Relaxed structures: Mg3Hf2TiIr3Ga3

Biaxial strain was applied to Mg3Hf2TiIr3Ga3 in the (001) plane. Positive strain is tensile. The atoms and the rest of the lattice relaxed, so that the only stress is the imposed one.

Mg3Hf2TiIr3Ga3 (Imm2), relaxed in r2SCAN (our DFT code):
{"group": "Imm2", "cell": {"a": 4.464, "b": 13.381, "c": 6.334}, "sites": [["Ga", "2b", 0, 0.5, 0.7467], ["Ga", "4d", 0, 0.1712, 0.7511], ["Hf", "4d", 0, 0.1651, 0.2492], ["Ir", "2a", 0, 0, 0.5103], ["Ir", "4d", 0, 0.3367, 0.4942], ["Mg", "2a", 0, 0, 0.9799], ["Mg", "4d", 0, 0.3398, 0.0106], ["Ti", "2b", 0, 0.5, 0.253]]}

Mg3Hf2TiIr3Ga3 (Imm2), relaxed in vdW-DF2 (VASP):
{"group": "Imm2", "cell": {"a": 4.572, "b": 13.702, "c": 6.558}, "sites": [["Ga", "2b", 0, 0.5, 0.7457], ["Ga", "4d", 0, 0.1736, 0.7516], ["Hf", "4d", 0, 0.1644, 0.249], ["Ir", "2a", 0, 0, 0.5124], ["Ir", "4d", 0, 0.3373, 0.4927], ["Mg", "2a", 0, 0, 0.9747], ["Mg", "4d", 0, 0.3413, 0.0134], ["Ti", "2b", 0, 0.5, 0.2538]]}

Mg3Hf2TiIr3Ga3 (Imm2), +1.2% biaxial strain in the (001) plane, relaxed in r2SCAN (our DFT code):
{"group": "Imm2", "cell": {"a": 4.518, "b": 13.542, "c": 6.223}, "sites": [["Ga", "2b", 0, 0.5, 0.7469], ["Ga", "4d", 0, 0.1712, 0.751], ["Hf", "4d", 0, 0.1655, 0.2491], ["Ir", "2a", 0, 0, 0.5092], ["Ir", "4d", 0, 0.3369, 0.4946], ["Mg", "2a", 0, 0, 0.9807], ["Mg", "4d", 0, 0.34, 0.0102], ["Ti", "2b", 0, 0.5, 0.2532]]}

Mg3Hf2TiIr3Ga3 (Imm2), +1.2% biaxial strain in the (001) plane, relaxed in PBEsol (our DFT code):
{"group": "Imm2", "cell": {"a": 4.499, "b": 13.487, "c": 6.198}, "sites": [["Ga", "2b", 0, 0.5, 0.7468], ["Ga", "4d", 0, 0.1712, 0.751], ["Hf", "4d", 0, 0.1655, 0.2492], ["Ir", "2a", 0, 0, 0.5089], ["Ir", "4d", 0, 0.3367, 0.4948], ["Mg", "2a", 0, 0, 0.9809], ["Mg", "4d", 0, 0.3401, 0.0102], ["Ti", "2b", 0, 0.5, 0.2532]]}

Mg3Hf2TiIr3Ga3 (Imm2), +1.2% biaxial strain in the (001) plane, relaxed in vdW-DF2 (VASP):
{"group": "Imm2", "cell": {"a": 4.628, "b": 13.868, "c": 6.415}, "sites": [["Ga", "2b", 0, 0.5, 0.2538], ["Ga", "4d", 0, 0.1734, 0.2487], ["Hf", "4d", 0, 0.1649, 0.751], ["Ir", "2a", 0, 0, 0.489], ["Ir", "4d", 0, 0.3376, 0.5068], ["Mg", "2a", 0, 0, 0.0243], ["Mg", "4d", 0, 0.3415, 0.987], ["Ti", "2b", 0, 0.5, 0.7459]]}

Mg3Hf2TiIr3Ga3 (Imm2), +2.4% biaxial strain in the (001) plane, relaxed in r2SCAN (our DFT code):
{"group": "Imm2", "cell": {"a": 4.571, "b": 13.702, "c": 6.124}, "sites": [["Ga", "2b", 0, 0.5, 0.7472], ["Ga", "4d", 0, 0.1711, 0.7508], ["Hf", "4d", 0, 0.1659, 0.2491], ["Ir", "2a", 0, 0, 0.5081], ["Ir", "4d", 0, 0.337, 0.4951], ["Mg", "2a", 0, 0, 0.9819], ["Mg", "4d", 0, 0.3403, 0.0097], ["Ti", "2b", 0, 0.5, 0.2535]]}

Mg3Hf2TiIr3Ga3 (Imm2), +2.4% biaxial strain in the (001) plane, relaxed in PBEsol (our DFT code):
{"group": "Imm2", "cell": {"a": 4.553, "b": 13.647, "c": 6.096}, "sites": [["Ga", "2b", 0, 0.5, 0.2529], ["Ga", "4d", 0, 0.1712, 0.2492], ["Hf", "4d", 0, 0.1659, 0.7509], ["Ir", "2a", 0, 0, 0.4922], ["Ir", "4d", 0, 0.3369, 0.5048], ["Mg", "2a", 0, 0, 0.018], ["Mg", "4d", 0, 0.3404, 0.9904], ["Ti", "2b", 0, 0.5, 0.7465]]}

Mg3Hf2TiIr3Ga3 (Imm2), +2.4% biaxial strain in the (001) plane, relaxed in vdW-DF2 (VASP):
{"group": "Imm2", "cell": {"a": 4.682, "b": 14.032, "c": 6.29}, "sites": [["Ga", "2b", 0, 0.5, 0.7468], ["Ga", "4d", 0, 0.1732, 0.751], ["Hf", "4d", 0, 0.1654, 0.2489], ["Ir", "2a", 0, 0, 0.5093], ["Ir", "4d", 0, 0.3378, 0.4939], ["Mg", "2a", 0, 0, 0.9772], ["Mg", "4d", 0, 0.3417, 0.0123], ["Ti", "2b", 0, 0.5, 0.2544]]}

Mg3Hf2TiIr3Ga3 (Imm2), +3.6% biaxial strain in the (001) plane, relaxed in r2SCAN (our DFT code):
{"group": "Imm2", "cell": {"a": 4.625, "b": 13.863, "c": 6.036}, "sites": [["Ga", "2b", 0, 0.5, 0.7475], ["Ga", "4d", 0, 0.1711, 0.7507], ["Hf", "4d", 0, 0.1662, 0.249], ["Ir", "2a", 0, 0, 0.5068], ["Ir", "4d", 0, 0.3372, 0.4957], ["Mg", "2a", 0, 0, 0.9831], ["Mg", "4d", 0, 0.3406, 0.0091], ["Ti", "2b", 0, 0.5, 0.2537]]}

Mg3Hf2TiIr3Ga3 (Imm2), +3.6% biaxial strain in the (001) plane, relaxed in PBEsol (our DFT code):
{"group": "Imm2", "cell": {"a": 4.606, "b": 13.807, "c": 6.006}, "sites": [["Ga", "2b", 0, 0.5, 0.2526], ["Ga", "4d", 0, 0.1711, 0.2493], ["Hf", "4d", 0, 0.1663, 0.751], ["Ir", "2a", 0, 0, 0.4935], ["Ir", "4d", 0, 0.3371, 0.5042], ["Mg", "2a", 0, 0, 0.0167], ["Mg", "4d", 0, 0.3406, 0.991], ["Ti", "2b", 0, 0.5, 0.7463]]}

Mg3Hf2TiIr3Ga3 (Imm2), +3.6% biaxial strain in the (001) plane, relaxed in vdW-DF2 (VASP):
{"group": "Imm2", "cell": {"a": 4.737, "b": 14.197, "c": 6.183}, "sites": [["Ga", "2b", 0, 0.5, 0.7475], ["Ga", "4d", 0, 0.173, 0.7507], ["Hf", "4d", 0, 0.1659, 0.2488], ["Ir", "2a", 0, 0, 0.5076], ["Ir", "4d", 0, 0.3381, 0.4946], ["Mg", "2a", 0, 0, 0.9789], ["Mg", "4d", 0, 0.3419, 0.0115], ["Ti", "2b", 0, 0.5, 0.2548]]}

Mg3Hf2TiIr3Ga3 (Imm2), +3.6% biaxial strain in the (001) plane, other dimensions held, relaxed in r2SCAN (our DFT code):
{"group": "Imm2", "cell": {"a": 4.625, "b": 13.863, "c": 6.334}, "sites": [["Ga", "2b", 0, 0.5, 0.7453], ["Ga", "4d", 0, 0.172, 0.7516], ["Hf", "4d", 0, 0.1654, 0.2489], ["Ir", "2a", 0, 0, 0.5085], ["Ir", "4d", 0, 0.337, 0.4947], ["Mg", "2a", 0, 0, 0.9785], ["Mg", "4d", 0, 0.341, 0.0115], ["Ti", "2b", 0, 0.5, 0.2543]]}

Mg3Hf2TiIr3Ga3 (Imm2), +3.6% biaxial strain in the (001) plane, other dimensions held, relaxed in PBEsol (our DFT code):
{"group": "Imm2", "cell": {"a": 4.606, "b": 13.807, "c": 6.312}, "sites": [["Ga", "2b", 0, 0.5, 0.745], ["Ga", "4d", 0, 0.1721, 0.7517], ["Hf", "4d", 0, 0.1655, 0.2489], ["Ir", "2a", 0, 0, 0.5082], ["Ir", "4d", 0, 0.3368, 0.4948], ["Mg", "2a", 0, 0, 0.9787], ["Mg", "4d", 0, 0.3411, 0.0114], ["Ti", "2b", 0, 0.5, 0.2544]]}

Mg3Hf2TiIr3Ga3 (Imm2), +3.6% biaxial strain in the (001) plane, other dimensions held, relaxed in vdW-DF2 (VASP):
{"group": "Imm2", "cell": {"a": 4.737, "b": 14.197, "c": 6.557}, "sites": [["Ga", "2b", 0, 0.5, 0.7438], ["Ga", "4d", 0, 0.1756, 0.7525], ["Hf", "4d", 0, 0.1644, 0.2487], ["Ir", "2a", 0, 0, 0.5101], ["Ir", "4d", 0, 0.3382, 0.4927], ["Mg", "2a", 0, 0, 0.9716], ["Mg", "4d", 0, 0.343, 0.0155], ["Ti", "2b", 0, 0.5, 0.2558]]}
